Sr2La2LiCuS2Te4 (C2/m)

Sr2La2LiCuS2Te4 was modelled from SrLaAgSTe2 (Cmcm) by replacing Ag by Li, then making a 2 + 2 superlattice of Li and Cu (001) planes (on the ordered crystal's own axes).

r2SCAN: meta-GGA DFT (VASP), gave the structure
HSE06: hybrid DFT (VASP), at the r2SCAN geometry
PBEsol: plane-wave DFT (VASP), relaxed for itself

Computing times, on virtual CPUs of a shared Intel Xeon server
Method | k-points | One run
r2SCAN (VASP) | 5×5×1 | 15 min on 16 CPUs
PBEsol (VASP) | 5×5×1 | 5.9 min on 12 CPUs
HSE06 (VASP) | 3×3×1 | 8.9 min on 16 CPUs
One run is the wall time to compute the 24-atom cell from scratch, at fixed geometry with those k-points, plus any analysis of its bands, orbitals and charges, which differs between methods.

A machine-learned potential finds that this structure, once disturbed, distorts and gains at least 5 meV per atom. Spin-orbit coupling is left out of the properties listed below, though the crystal holds Te. The formation energy's elemental references include the S8 molecule.

data_Sr2La2LiCuS2Te4
_symmetry_space_group_name_H-M 'C2/m'
_symmetry_Int_Tables_number 12
_cell_length_a 14.407
_cell_length_b 4.404
_cell_length_c 21.99
_cell_angle_alpha 90
_cell_angle_beta 90.11
_cell_angle_gamma 90
loop_
_atom_site_label
_atom_site_fract_x
_atom_site_fract_y
_atom_site_fract_z
S1 0.0668 0 0.1238
S2 0.0691 0 0.6261
Sr1 0.7209 0 0.1255
Sr2 0.2761 0 0.3759
Cu1 0.4762 0 0.124
Li1 0.5207 0 0.3735
Te1 0.3529 0 0.212
Te2 0.6519 0 0.2833
Te3 0.3506 0 0.0368
Te4 0.3508 0 0.5344
La1 0.0013 0 0.2467
La2 0 0 0
La3 0 0 0.5

At 0 K, the machine-learned potential PET-OMat-S finds it unstable, with imaginary vibration at the zone centre (down to 54i cm⁻¹).

Property | Method and value
Band gap (eV) | r2SCAN gives 1.20, HSE06 gives 1.54, PBEsol gives 0.68
Formation energy (eV/atom) | r2SCAN gives −1.750, PBEsol gives −1.506
Volume per atom (Å³) | r2SCAN gives 29.07, PBEsol gives 27.63
Harmonic-mean electron mass (m_e) | r2SCAN gives 0.506, PBEsol gives 0.494

In r2SCAN the gap is indirect.